Relaxed structures from a DFT study of Pt on Y's site in Y2O3 (Ia-3)

They can include metastable forms and reference structures, such as a clean host or a free molecule. Learned potentials proposed many of the starting structures, and made any amorphous part.

A periodic cell (O48PtY31, charge -2, atomic moments summing to 0.9 μB), relaxed in r2SCAN:
80
Lattice="0 0 -10.6087 0 10.6087 0 10.6087 0 0" pbc="T T T"
Y 0.061 0.046 -10.562
Y 2.6 2.997 -10.561
Y 5.28 5.327 -10.589
Y 7.945 7.615 -10.58
Y 5.34 10.527 -10.567
Y 2.689 8.36 -10.546
O 3.944 1.411 -9.794
O 6.788 3.921 -9.579
O 1.506 6.717 -9.56
O 9.112 9.249 -9.561
O 4.465 8.89 -9.394
O 9.545 1.524 -9.229
O 0.97 3.91 -9.228
O 6.392 6.746 -9.204
O 6.705 1.038 -9.104
O 3.905 4.28 -9.114
O 9.25 6.373 -9.102
O 1.358 9.583 -9.142
Pt 2.58 0.954 -8.292
Y 5.288 2.633 -8.329
Y 0.035 8.007 -8.294
Y 2.284 5.311 -7.95
Y 7.616 5.303 -7.957
Y 8.315 0.008 -7.949
Y 0.051 2.624 -7.633
Y 5.262 7.998 -7.587
O 9.248 4.256 -6.8
O 3.907 6.303 -6.797
O 6.714 9.581 -6.809
O 1.306 0.959 -6.708
O 6.369 3.815 -6.703
O 1.03 6.796 -6.674
O 9.559 9.107 -6.665
O 4.328 1.642 -6.625
O 9.114 1.38 -6.337
O 1.488 3.921 -6.327
O 6.794 6.671 -6.33
O 3.996 9.063 -6.102
Y 5.271 0.002 -5.36
Y 2.653 2.28 -5.322
Y 7.954 2.995 -5.314
Y 5.286 5.282 -5.32
Y 10.602 5.304 -5.305
Y 2.668 7.608 -5.291
Y 7.934 8.3 -5.302
Y 10.595 10.585 -5.274
O 6.808 1.391 -4.251
O 3.796 3.907 -4.254
O 9.107 6.681 -4.258
O 1.477 9.214 -4.237
O 1.023 1.493 -3.918
O 9.552 3.818 -3.923
O 4.27 6.747 -3.905
O 6.357 9.123 -3.921
O 3.917 1.044 -3.809
O 6.671 4.26 -3.809
O 1.361 6.329 -3.781
O 9.221 9.548 -3.794
Y 5.292 2.634 -2.984
Y 0.003 7.962 -2.978
Y 7.608 0.004 -2.655
Y 2.306 0 -2.649
Y 3.001 5.291 -2.636
Y 8.283 5.312 -2.65
Y 10.599 2.66 -2.307
Y 5.293 7.957 -2.316
O 9.233 1.06 -1.498
O 1.362 4.273 -1.479
O 6.669 6.344 -1.486
O 3.934 9.573 -1.521
O 6.36 1.479 -1.38
O 4.256 3.814 -1.369
O 9.538 6.818 -1.378
O 1.037 9.142 -1.378
O 1.486 1.408 -1.083
O 6.834 9.207 -1.074
O 9.103 3.949 -1.041
O 3.789 6.685 -1.047
Y 7.946 2.306 -0.008
Y 10.605 5.352 -0.001
